Computed properties of W2Se3I2Br2 (P1)

W2Se3I2Br2 was built from W2O3I4 (C2/m) by replacing 50% of the I by Br in an ordered pattern, then replacing O by Se.

Method
We optimised the atoms and lattice with plane-wave r2SCAN+rVV10 in VASP. For comparison we relaxed it with rev-vdW-DF2 (VASP).

Computing times, on virtual CPUs of a shared Intel Xeon server
Method | k-points | One run
r2SCAN+rVV10 (VASP) | 4×4×4 | 9.4 min on 16 CPUs
rev-vdW-DF2 (VASP) | 4×4×4 | 4.3 min on 16 CPUs
TASK (VASP) | 4×4×4 | 4.8 min on 16 CPUs
HSE06 (VASP) | 2×2×2 | 13 min on 16 CPUs
One run is the wall time to compute the 18-atom cell from scratch, at fixed geometry with those k-points, plus any analysis of its bands, orbitals and charges, which differs between methods.

An atom moved by 1.7 Å as the cell relaxed, so its bonds may not be those that it was built with. The cell's proportions changed by 33% as it relaxed. The formation energy's elemental references include the Br2 molecule and the I2 molecule. The density of states is a broadened average over interpolated bands, and can be 20% or more from the value at the Fermi level itself.

Structure
Triclinic, P1 (No. 1), with a = 7.593 Å, b = 9.196 Å, c = 9.475 Å, α = 114.4°, β = 112.2°, γ = 90.9°
Se (0.293, 0.634, 0.581), (0.700, 0.273, 0.410), (0.996, 0.214, 0.309), (0.008, 0.813, 0.683), (0.696, 0.802, 0.698), (0.304, 0.223, 0.294)
I (0.035, 0.814, 0.085), (0.472, 0.160, 0.935), (0.629, 0.439, 0.780), (0.407, 0.570, 0.231)
Br (0.966, 0.180, 0.922), (0.516, 0.862, 0.047), (0.861, 0.552, 0.253), (0.118, 0.460, 0.769)
W (0.962, 0.493, 0.504), (0.540, 0.498, 0.501), (0.793, 0.006, 0.996), (0.205, 0.006, 0.002)

Properties
Property | Method and value
Formation energy (eV/atom) | r2SCAN+rVV10 gives −0.214, rev-vdW-DF2 gives −0.193
Volume per atom (Å³) | r2SCAN+rVV10 gives 30.35, rev-vdW-DF2 gives 29.92
Density of states within 0.4 eV of E_F (states/eV per atom) | r2SCAN+rVV10 gives 0.51, rev-vdW-DF2 gives 0.61

It has no band gap in r2SCAN+rVV10, and the states at the Fermi level are mainly W d.